Monoclinic La3Bi6Sb2As from first principles

La3Bi6Sb2As was modelled from LaBi2Sb (P4/mmm) by replacing 33.3% of the Sb by As in an ordered pattern.

Method
The DFT code relaxed the cell in PBEsol, with the DFT code's soft PAW datasets, plane waves to 420 eV, Gaussian smearing of 0.1 eV. A copy was also relaxed with the hybrid HSE06, r2SCAN and the hybrid HISS.

Computing times, on virtual CPUs of a shared AMD EPYC server
Method | k-points | One run
PBEsol | 6×6×4 | 1.7 min on 1 CPU
r2SCAN | 6×6×4 | 65 s on 2 CPUs
HISS | 6×6×4 | 1.7 min on 12 CPUs
HSE06 | 6×6×4 | 93 s on 12 CPUs
One run is the wall time to compute the 12-atom cell from scratch, at fixed geometry with those k-points, plus any analysis of its bands, orbitals and charges, which differs between methods.

PBEsol: This metal's shear constants change too much with the k-mesh or smearing to give. HSE06 tends to make a metal's bands too wide and its moments too large, so a GGA is often nearer to measurement. HISS tends to make a metal's bands too wide and its moments too large, so a GGA is often nearer to measurement. HISS is a doubly range-separated hybrid on PBE, with exact exchange only at middle range. The density of states is a broadened average over interpolated bands, and can be 20% or more from the value at the Fermi level itself.

Structure
The crystal is monoclinic (C2/m). Its primitive cell in extended XYZ format, in Å:
12
Lattice="-4.7029 4.7029 0 0.0058 -4.697 5.1752 4.6934 4.6934 5.1748" pbc="T T T"
As -2.351 2.352 5.175
Sb 2.379 2.379 5.221
Sb 2.316 2.316 10.304
La -4.551 0.152 5.184
La 0.001 0.001 5.175
La -0.151 4.552 5.166
Bi -0.002 2.349 2.587
Bi -0.022 2.335 7.801
Bi -4.679 2.37 2.549
Bi -2.354 4.701 2.587
Bi 2.335 -0.022 7.801
Bi -2.333 0.024 2.549

Properties
Property | PBEsol | HSE06 | r2SCAN | HISS
Formation energy (eV/atom) | −0.617 | −0.633 | −0.619 | n/a
Volume per atom (Å³) | 28.55 | 29.51 | 29.94 | 29.48
Bulk modulus (GPa) | 61 | n/a | 56 | n/a
Density of states within 0.4 eV of E_F (states/eV per atom) | 0.54 | 0.46 | 0.53 | 0.44

It has no band gap in PBEsol. It has none in HISS or HSE06 either. The machine-learned potential SevenNet-l3i5 has no result, as it relaxes the crystal to another structure.

Stability
At 0 K, PBEsol finds no imaginary vibration at the zone centre.